Relaxed structures: Sr2HfZrO6

Films of Sr2HfZrO6 with (100) faces were cut to different thicknesses. Each has the bulk's composition, and bare surfaces. The in-plane lattice was held at the bulk's, and all atoms relaxed.

The (100) surface of Sr2HfZrO6 (I4/m), 5.7 Å film, relaxed in PBEsol (VASP):
20
Lattice="8.2912 0 0 0 5.7258 0 0 0 18.0826" pbc="T T F"
O 0 1.336 6.708
O 4.146 4.378 6.669
Sr 2.061 0.001 7.256
Sr 6.23 0.001 7.256
Hf 0 2.672 8.084
Zr 4.146 3.054 8.056
O 4.146 0.988 8.164
O 2.063 2.858 8.201
O 6.228 2.858 8.201
O 0 4.707 8.168
O 2.082 0.005 9.882
O 6.209 0.005 9.882
O 0 1.875 9.918
O 4.146 3.882 9.914
Hf 4.146 0.191 9.999
Zr 0 5.534 10.027
Sr 2.085 2.862 10.826
Sr 6.206 2.862 10.826
O 4.146 1.527 11.375
O 0 4.211 11.414
